Relaxed structures: Cs2IrPdO6

One point defect at a time was put into Cs2IrPdO6: O vacancy; Cs interstitial. The perfect cell has 30 atoms. Its lattice was held, and the atoms relaxed.

Cs2IrPdO6 (P-3m1), spin-polarized, not the ground state, relaxed in r2SCAN:
{"group": "P-3m1", "cell": {"a": 6.367, "c": 5.273}, "sites": [["Cs", "2d", "1/3", "2/3", 0.7676], ["Ir", "1b", 0, 0, 0.5], ["O", "6i", 0.134, 0.2681, 0.2615], ["Pd", "1a", 0, 0, 0]]}

Cs2IrPdO6 (P-3m1), spin-polarized, not the ground state, relaxed in PBEsol:
{"group": "P-3m1", "cell": {"a": 6.299, "c": 5.258}, "sites": [["Cs", "2d", "1/3", "2/3", 0.7694], ["Ir", "1b", 0, 0, 0.5], ["O", "6i", 0.1355, 0.2709, 0.2605], ["Pd", "1a", 0, 0, 0]]}

A neutral O vacancy in Cs2IrPdO6 (P-3m1), 30-atom cell, spin-polarized, not the ground state, relaxed in r2SCAN:
29
Lattice="6.3673 0 5.2731 -3.1837 5.5143 5.2731 -3.1837 -5.5143 5.2731" pbc="T T T"
Ir -0.116 0.099 2.617
O 1.261 -0.699 3.833
O -1.282 -0.736 3.931
O -0.016 1.502 3.96
Pd 0.039 -0.025 5.257
Cs -3.193 -1.814 6.38
Cs 3.201 -1.82 6.452
O 0.047 -1.534 6.603
O -1.253 0.695 6.643
O 1.328 0.7 6.626
O -1.951 -4.746 6.685
Cs -0.011 3.63 6.74
O -3.211 4.102 6.682
O 4.863 0.903 7.029
Ir 0.04 -0.062 7.867
O -1.268 -0.787 9.096
O 1.311 -0.804 9.143
O 0.046 1.446 9.09
O 3.383 -4.09 9.179
Cs -3.092 1.908 9.207
O 2.054 4.669 9.195
Cs 3.161 1.75 9.411
Cs -0.064 -3.66 9.454
Pd -6.181 -0.083 10.497
Pd -0.001 -0.021 10.475
O -1.29 0.75 11.757
O -0.116 -1.42 11.904
O 1.181 0.789 11.881
Ir -0.163 0.104 13.163

A neutral O vacancy in Cs2IrPdO6 (P-3m1), 30-atom cell, spin-polarized, not the ground state, relaxed in PBEsol (doubtful):
29
Lattice="6.2994 0 5.2578 -3.1497 5.4555 5.2578 -3.1497 -5.4555 5.2578" pbc="T T T"
Ir -0.174 0.114 2.57
O 1.195 -0.671 3.775
O -1.276 -0.741 3.948
O -0.036 1.493 3.978
Pd 0.022 -0.016 5.245
Cs -3.135 -1.802 6.318
Cs 3.154 -1.823 6.429
O 0.056 -1.536 6.581
O -1.242 0.691 6.634
O 1.339 0.7 6.59
O -3.207 4.032 6.62
O -1.919 -4.717 6.65
Cs 0.018 3.587 6.734
O 4.725 0.928 7.088
Ir 0.069 -0.068 7.846
O -1.242 -0.786 9.08
O 1.336 -0.809 9.121
O 0.075 1.446 9.068
Cs -3.046 1.891 9.129
O 3.353 -4.034 9.176
O 2.002 4.63 9.173
Cs -0.108 -3.614 9.401
Cs 3.133 1.748 9.46
Pd 0.021 -0.019 10.445
Pd -6.091 -0.108 10.452
O -1.264 0.751 11.712
O -0.096 -1.409 11.87
O 1.202 0.776 11.853
Ir -0.143 0.106 13.137

A neutral Cs interstitial in Cs2IrPdO6 (P-3m1), 30-atom cell, spin-polarized, not the ground state, relaxed in r2SCAN:
{"group": "P-1", "cell": {"a": 8.267, "b": 8.267, "c": 8.267, "alpha": 83.67, "beta": 83.67, "gamma": 83.67}, "sites": [["Cs", "1c", 0, 0.5, 0], ["Cs", "2i", 0.0663, 0.339, 0.6571], ["Cs", "2i", 0.2625, 0.9139, 0.5927], ["Cs", "2i", 0.4224, 0.7406, 0.09], ["Ir", "1h", 0.5, 0.5, 0.5], ["Ir", "2i", 0.1925, 0.1399, 0.163], ["O", "2i", 0.0383, 0.8042, 0.8824], ["O", "2i", 0.1094, 0.9254, 0.2067], ["O", "2i", 0.1389, 0.2179, 0.3734], ["O", "2i", 0.2219, 0.0885, 0.94], ["O", "2i", 0.2781, 0.3577, 0.1123], ["O", "2i", 0.2894, 0.5387, 0.4127], ["O", "2i", 0.4079, 0.0933, 0.2433], ["O", "2i", 0.4303, 0.5816, 0.7109], ["O", "2i", 0.4342, 0.281, 0.5568], ["Pd", "1a", 0, 0, 0], ["Pd", "2i", 0.3566, 0.3158, 0.3295]]}
